Relaxed structures: LiCNS

The amount of O in LiCNS was varied, by putting it in place of one N atom in cells of 32 and 16 atoms. In each cell the atoms and the lattice relaxed.

O substituting for N in LiCNS (P63mc), 12.5% O, spin-polarized, relaxed in PBEsol (Quantum ESPRESSO):
{"group": "P3m1", "cell": {"a": 8.303, "c": 10.793}, "sites": [["C", "1a", 0, 0, 0.72], ["C", "1c", "2/3", "1/3", 0.2175], ["C", "3d", 0.0001, 0.5001, 0.718], ["C", "3d", 0.1658, 0.3317, 0.2172], ["Li", "1a", 0, 0, 0.003], ["Li", "1c", "2/3", "1/3", 0.5032], ["Li", "3d", 0, 0.5, 0.0041], ["Li", "3d", 0.1675, 0.3349, 0.5026], ["N", "1c", "2/3", "1/3", 0.3263], ["N", "3d", 0.0003, 0.5001, 0.8269], ["N", "3d", 0.1654, 0.3308, 0.3262], ["O", "1a", 0, 0, 0.8321], ["S", "1a", 0, 0, 0.5707], ["S", "1c", "2/3", "1/3", 0.0645], ["S", "3d", 0.1662, 0.3324, 0.0643], ["S", "3d", 0.5002, 0.0003, 0.5651]]}

O substituting for N in LiCNS (P63mc), 25% O, spin-polarized, relaxed in PBEsol (Quantum ESPRESSO):
16
Lattice="2.0646 -3.6406 -0.0819 -4.1334 -0.0024 0.0005 0.0024 -0.4874 -21.2748" pbc="T T T"
N -2.078 -1.549 -19.438
C -2.079 -1.568 -18.264
S -2.08 -1.592 -16.611
Li -0.013 -2.837 -16
N -0.012 -2.933 -14.076
C -0.012 -3.02 -12.905
S -0.012 -3.141 -11.256
Li -2.079 -1.931 -10.595
O -2.079 -1.779 -8.75
C -2.074 -0.976 -7.837
S -2.077 -1.104 -6.15
Li -0.008 -2.409 -5.499
N -0.01 -2.276 -3.582
C -0.011 -2.25 -2.408
S -0.012 -2.23 -0.755
Li -2.079 -1.012 -0.089
